Relaxed structures: HfTi2VO8

One point defect at a time was put into HfTi2VO8: O vacancy (next to 2 Ti and 1 V); O interstitial; Li interstitial. The perfect cell has 24 atoms. Its lattice was held, and the atoms relaxed.

A neutral O vacancy (next to 2 Ti and 1 V) in HfTi2VO8 (P2/m), 24-atom cell, spin-polarized, relaxed in PBEsol (VASP):
23
Lattice="-4.6175 -3.0033 0.0015 4.6175 -3.0033 -0.0015 -0.0031 -3.0033 9.2507" pbc="T T T"
V 0.02 -1.502 0.021
O -0.844 -3.064 0.922
O 3.773 -2.942 0.92
O 1.432 -1.502 1.374
Ti -2.199 -3.153 2.295
Ti 2.418 -2.854 2.293
O 3.086 -4.505 2.991
O -1.396 -4.505 3.227
O 0.924 -5.968 3.593
O 0.924 -3.042 3.593
Hf 4.538 -4.505 4.509
Hf 0.083 -4.505 4.76
O -1.015 -6.032 5.524
O -1.015 -2.978 5.524
O -3.248 -4.505 6.085
O 1.385 -4.505 6.235
Ti 2.26 -6.075 7.034
Ti -2.358 -5.938 7.036
O -1.406 -7.508 7.834
O -1.352 -4.505 7.847
O 0.98 -6.091 8.492
O -3.638 -5.922 8.493
V -0.169 -7.508 9.078

A neutral O interstitial in HfTi2VO8 (P2/m), 24-atom cell, spin-polarized, relaxed in PBEsol (VASP):
25
Lattice="-4.6175 -3.0033 0.0015 4.6175 -3.0033 -0.0015 -0.0031 -3.0033 9.2507" pbc="T T T"
O -0.805 -3.003 0.768
O 3.843 -3.003 0.863
O 1.476 -4.445 1.189
O 1.476 -1.562 1.189
Ti -2.113 -3.003 2.048
Ti 2.297 -3.003 2.126
O -1.436 -4.464 3.035
O 3.181 -4.546 3.034
O 0.618 -6.007 3.098
O 1.004 -3.003 3.597
O 1.472 -6.007 4.308
Hf 0.029 -4.499 4.562
Hf 0.029 -1.507 4.562
O -0.965 -6.007 5.493
O -0.907 -3.003 5.541
O -3.182 -4.563 6.188
O 1.436 -4.447 6.186
Ti -2.235 -6.007 6.955
Ti 2.287 -6.007 7.007
O -1.315 -7.552 7.879
O -1.315 -4.461 7.879
O 0.885 -6.007 8.298
O -3.608 -6.007 8.365
V 0.06 -7.583 9.155
V 0.06 -4.43 9.155

A neutral Li interstitial in HfTi2VO8 (P2/m), 24-atom cell, spin-polarized, relaxed in PBEsol (VASP):
25
Lattice="-4.6175 -3.0033 0.0015 4.6175 -3.0033 -0.0015 -0.0031 -3.0033 9.2507" pbc="T T T"
V 0 -4.42 0
V 0 -1.532 0
O 3.729 -3.001 0.841
O -0.947 -2.966 0.876
O 1.338 -4.469 1.402
O 1.397 -1.513 1.351
Ti -2.385 -2.973 2.137
Ti 2.386 -2.928 2.185
O -1.303 -4.485 3.053
O 3.04 -4.496 3.193
O 0.997 -6.191 3.723
O 1.01 -2.774 3.743
Hf 0.307 -4.481 4.484
Li -2.31 -4.475 4.626
Hf 4.307 -4.481 4.765
O -1.013 -5.777 5.508
O -1 -3.188 5.528
O 1.574 -4.496 6.057
O -3.318 -4.485 6.199
Ti 2.382 -5.976 7.114
Ti -2.389 -5.931 7.065
O -1.341 -7.473 7.848
O -1.4 -4.517 7.9
O -3.732 -6.005 8.409
O 0.944 -5.969 8.375
